Crystal record: Pd2Ni2Al (I4/mmm)

This crystal was built from Pd2Au2Al (I4/mmm) by replacing Au by Ni.

The geometry is from r2SCAN (VASP, 450 eV cutoff) under symmetry constraints. Single-point runs followed with AM05+SOC (VASP). Values from PBEsol (VASP) follow a separate relaxation.

Computing times, on virtual CPUs of a shared Intel Xeon server
Method | k-points | One run
r2SCAN (VASP) | 13×13×13 | 5 min on 4 CPUs
PBEsol (VASP) | 13×13×13 | 4.3 min on 1 CPU
AM05+SOC (VASP) | 13×13×13 | 2.1 min on 6 CPUs
SCAN (VASP) | 13×13×13 | 21 min on 2 CPUs
SCAN+rVV10 (VASP) | 13×13×13 | 4.4 min on 8 CPUs
One run is the wall time to compute the 5-atom cell from scratch, at fixed geometry with those k-points, plus any analysis of its bands, orbitals and charges, which differs between methods.

The cell's proportions changed by 24% as it relaxed. r2SCAN tends to overstate a metal's moments. The density of states is a broadened average over interpolated bands, and can be 20% or more from the value at the Fermi level itself. Bulk Pd2Ni2Al was computed with parallel spins. At its relaxed geometry under PBEsol, the lower of two antiparallel starts ends within 15 meV per magnetic atom, so the true order is left open. That test may not hold for r2SCAN, which finds much larger moments.

The crystal is tetragonal (I4/mmm). Its primitive cell in POSCAR format:
Pd2Ni2Al
1.0
0 -2.9552 0
-2.9552 0 0
1.4776 -1.4776 -7.3748
Al Pd Ni
1 2 2
Direct
0 0 0
0.3983 0.6017 0.2033
0.6017 0.3983 0.7967
0.2125 0.7875 0.5751
0.7875 0.2125 0.4249

At 0 K, the machine-learned potential PET-OMat-S finds no imaginary vibration in a supercell of 80 atoms.

Property | Method and value
Formation energy (eV/atom) | r2SCAN gives −0.387, PBEsol gives −0.383
Spin moment per atom (μB) | r2SCAN gives 0.27, PBEsol gives 0.20, AM05+SOC gives 0.21
Volume per atom (Å³) | r2SCAN gives 12.88, PBEsol gives 12.67
Density of states at E_F (states/eV per atom) | r2SCAN gives 0.68, PBEsol gives 0.91, AM05+SOC gives 0.99

It has no band gap in r2SCAN, and the states at the Fermi level are mainly Ni d. The force field EAM has no result, as it relaxes the parent to another structure.